Relaxed structures: Ti2Fe4SnC

In Ti2Fe4SnC, every Sn atom was replaced by Ge or Pb. Each began in the structure of Ti2Fe4SnC, and the atoms and the lattice relaxed within its symmetry.

Ti2Fe4GeC (R-3m), held on the lattice of Ti2Fe4SnC, relaxed in PBEsol (VASP):
{"group": "R-3m", "cell": {"a": 4.062, "c": 19.345}, "sites": [["C", "3b", 0, 0, 0.5], ["Fe", "6c", 0, 0, 0.1284], ["Fe", "6c", 0, 0, 0.3831], ["Ge", "3a", 0, 0, 0], ["Ti", "6c", 0, 0, 0.2465]]}
